Relaxed structures: MgZr

Films of MgZr were cut with (001), (100), (110) or (101) faces. Each has the bulk's composition, and bare surfaces. Indices refer to the conventional cell of the ordered crystal (P4/nmm). On the cubic axes of the simpler crystal in which Mg and Zr aren't told apart, (001) is of the type {100}, (100) is of the type {110}, (110) is of the type {100} and (101) is of the type {221}. The in-plane lattice was held at the bulk's, and all atoms relaxed.

MgZr (P4/nmm), relaxed in r2SCAN:
{"group": "P4/nmm", "origin": 2, "cell": {"a": 3.101, "c": 9.525}, "sites": [["Mg", "2c", 0.25, 0.25, 0.8775], ["Zr", "2c", 0.25, 0.25, 0.3818]]}

MgZr (P4/nmm), relaxed in PBEsol:
{"group": "P4/nmm", "origin": 2, "cell": {"a": 3.055, "c": 9.525}, "sites": [["Mg", "2c", 0.25, 0.25, 0.8754], ["Zr", "2c", 0.25, 0.25, 0.3823]]}

The (001) surface of MgZr (P4/nmm), 9.5 Å film, relaxed in r2SCAN:
4
Lattice="3.1025 0 0 0 3.1025 0 0 0 20.1583" pbc="T T F"
Mg 1.551 0 6.615
Zr 0 1.551 8.936
Zr 1.551 0 11.222
Mg 0 1.551 13.544

The (001) surface of MgZr (P4/nmm), 9.5 Å film, relaxed in PBEsol:
4
Lattice="3.0544 0 0 0 3.0544 0 0 0 20.1583" pbc="T T F"
Mg 1.527 0 6.597
Zr 0 1.527 8.951
Zr 1.527 0 11.207
Mg 0 1.527 13.562

The (100) surface of MgZr (P4/nmm), 9.2 Å film, relaxed in r2SCAN:
12
Lattice="3.1025 0 0 0 9.5151 0 0 0 20.6338" pbc="T T F"
Mg 0 8.131 6.476
Zr 0 3.899 6.582
Mg 1.551 1.237 7.751
Zr 1.551 5.918 8.12
Zr 0 3.596 9.521
Mg 0 8.408 9.57
Mg 1.551 1.107 11.064
Zr 1.551 5.919 11.113
Zr 0 3.597 12.514
Mg 0 8.279 12.883
Zr 1.551 5.616 14.052
Mg 1.551 1.384 14.157

The (100) surface of MgZr (P4/nmm), 9.2 Å film, relaxed in PBEsol:
12
Lattice="3.0544 0 0 0 9.5289 0 0 0 20.6338" pbc="T T F"
Mg 0 8.152 6.499
Zr 0 3.915 6.67
Mg 1.527 1.269 7.797
Zr 1.527 5.945 8.155
Zr 0 3.624 9.549
Mg 0 8.406 9.595
Mg 1.527 1.122 11.039
Zr 1.527 5.905 11.085
Zr 0 3.584 12.479
Mg 0 8.26 12.837
Zr 1.527 5.614 13.964
Mg 1.527 1.377 14.135

The (110) surface of MgZr (P4/nmm), 10.8 Å film, relaxed in r2SCAN:
20
Lattice="9.5151 0 0 0 4.3877 0 0 0 21.6367" pbc="T T F"
Mg 1.176 1.097 6.461
Mg 8.339 3.291 6.461
Zr 5.89 1.097 6.554
Zr 3.625 3.291 6.554
Zr 3.61 1.097 8.621
Mg 8.328 1.097 8.619
Mg 1.188 3.291 8.619
Zr 5.905 3.291 8.621
Mg 1.141 1.097 10.818
Zr 5.88 1.097 10.818
Zr 3.635 3.291 10.818
Mg 8.374 3.291 10.818
Zr 3.61 1.097 13.015
Mg 8.328 1.097 13.017
Mg 1.188 3.291 13.017
Zr 5.905 3.291 13.015
Zr 5.89 1.097 15.083
Zr 3.625 3.291 15.083
Mg 1.176 1.097 15.175
Mg 8.339 3.291 15.175

The (110) surface of MgZr (P4/nmm), 10.8 Å film, relaxed in PBEsol:
20
Lattice="9.5289 0 0 0 4.3195 0 0 0 21.6367" pbc="T T F"
Mg 1.221 1.08 6.466
Mg 8.308 3.24 6.466
Zr 5.868 1.08 6.632
Zr 3.661 3.24 6.632
Mg 8.327 1.08 8.637
Mg 1.202 3.24 8.637
Zr 3.613 1.08 8.671
Zr 5.916 3.24 8.671
Mg 1.156 1.08 10.818
Zr 5.892 1.08 10.818
Zr 3.637 3.24 10.818
Mg 8.373 3.24 10.818
Zr 3.613 1.08 12.965
Mg 8.327 1.08 13
Mg 1.202 3.24 13
Zr 5.916 3.24 12.965
Zr 5.868 1.08 15.004
Zr 3.661 3.24 15.004
Mg 1.221 1.08 15.17
Mg 8.308 3.24 15.17

The (101) surface of MgZr (P4/nmm), 8.7 Å film, relaxed in r2SCAN:
12
Lattice="10.008 0 0 0 3.1025 0 0 0 20.9539" pbc="T T F"
Zr 4.324 1.551 6.822
Mg 1.247 0 6.888
Mg 7.815 1.551 7.235
Zr 5.611 0 9.002
Zr 2.736 1.551 9.334
Mg 9.467 0 9.524
Mg 7.291 1.551 11.43
Zr 4.015 0 11.62
Zr 1.14 1.551 11.952
Mg 8.944 0 13.719
Zr 2.427 0 14.132
Mg 5.504 1.551 14.066

The (101) surface of MgZr (P4/nmm), 8.7 Å film, relaxed in PBEsol:
12
Lattice="10.0064 0 0 0 3.0544 0 0 0 20.9539" pbc="T T F"
Mg 1.304 0 6.908
Zr 4.318 1.527 6.895
Mg 7.766 1.527 7.28
Zr 5.595 0 9.042
Zr 2.727 1.527 9.35
Mg 9.497 0 9.535
Mg 7.259 1.527 11.419
Zr 4.023 0 11.604
Zr 1.155 1.527 11.912
Mg 8.99 0 13.673
Mg 5.445 1.527 14.046
Zr 2.432 0 14.059
